Hf2ZrVN4 (R3m)

The starting structure is that of ZrN (Fm-3m), with 1/2 of the Zr replaced by Hf and 1/4 of the Zr replaced by V in one ordered arrangement.

Method
The geometry is from r2SCAN (our DFT code, 500 eV cutoff) under symmetry constraints. Single-point runs followed with the hybrid HSE06 (our DFT code). Values from PBEsol (our DFT code) follow a separate relaxation.

Computing times, on virtual CPUs of a shared AMD EPYC server
Method | k-points | One run
r2SCAN (our DFT code) | 12×12×12 | 71 s on 2 CPUs
r2SCAN (VASP) | 12×12×12 | not given
PBEsol (our DFT code) | 12×12×12 | 49 s on 2 CPUs
v2-sregTM (VASP) | 12×12×12 | not given
r2SCAN+SOC (our DFT code) | 12×12×12 | 3.7 min on 2 CPUs
HSE06 (our DFT code) | 11×11×11 | 64 s on 16 CPUs
PBEsol+DMFT (w2dynamics) | 12×12×12 | not given
One run is the wall time to compute the 8-atom cell from scratch, at fixed geometry with those k-points, plus any analysis of its bands, orbitals and charges, which differs between methods. DMFT's k-points and times are for primitive cells, which can have fewer atoms, and one run covers its bands and all the iterations of its loop.

Bulk Hf2ZrVN4 was computed without spin, since parallel spins gain little or nothing in it. At its relaxed geometry under PBEsol, an antiparallel start keeps its moments and ends about 5 meV per magnetic atom lower, which may be the k-mesh's error, so whether it is magnetic is left open. HSE06 tends to make a metal's bands too wide and its moments too large, so a GGA is often nearer to measurement. The density of states is a broadened average over interpolated bands, and can be 20% or more from the value at the Fermi level itself.

Properties
Property | Method and value
Formation energy (eV/atom) | r2SCAN gives −1.679, PBEsol gives −1.671
Volume per atom (Å³) | r2SCAN gives 11.01, PBEsol gives 10.78
Bulk modulus (GPa) | PBEsol gives 282
Density of states at E_F (states/eV per atom) | r2SCAN gives 0.46, HSE06 gives 0.35, PBEsol gives 0.47
Shear modulus (GPa) | PBEsol gives 166

It has no band gap in r2SCAN, and the states at the Fermi level are mainly V d and Hf d. It has none in HSE06 either. Dynamical mean-field theory (PBEsol+DMFT in w2dynamics; U = 5.8 eV and J = 0.64 eV on V d; a static U of 6 eV on N p) describes the paramagnet at 600 K. Such results depend on U and J, and some true Mott insulators stay metals. The paramagnet is a bad metal, in which d electrons of V scatter too strongly to form quasiparticles, so it has no mass enhancement. It has unscreened d moments of up to 1.9 μB.

Stability
At 0 K, PBEsol finds no imaginary vibration at the zone centre, though the machine-learned potential PET-MAD-S 1.6 finds it unstable, with imaginary vibration in a supercell of 32 atoms (down to 181i cm⁻¹).

Structure
data_Hf2ZrVN4
_symmetry_space_group_name_H-M 'R3m'
_symmetry_Int_Tables_number 160
_cell_length_a 3.169
_cell_length_b 3.169
_cell_length_c 30.381
_cell_angle_alpha 90
_cell_angle_beta 90
_cell_angle_gamma 120
loop_
_atom_site_label
_atom_site_fract_x
_atom_site_fract_y
_atom_site_fract_z
N1 0 0 0.9992
N2 0 0 0.7526
N3 0 0 0.5027
N4 0 0 0.2448
V1 0 0 0.8756
Zr1 0 0 0.6202
Hf1 0 0 0.3751
Hf2 0 0 0.1297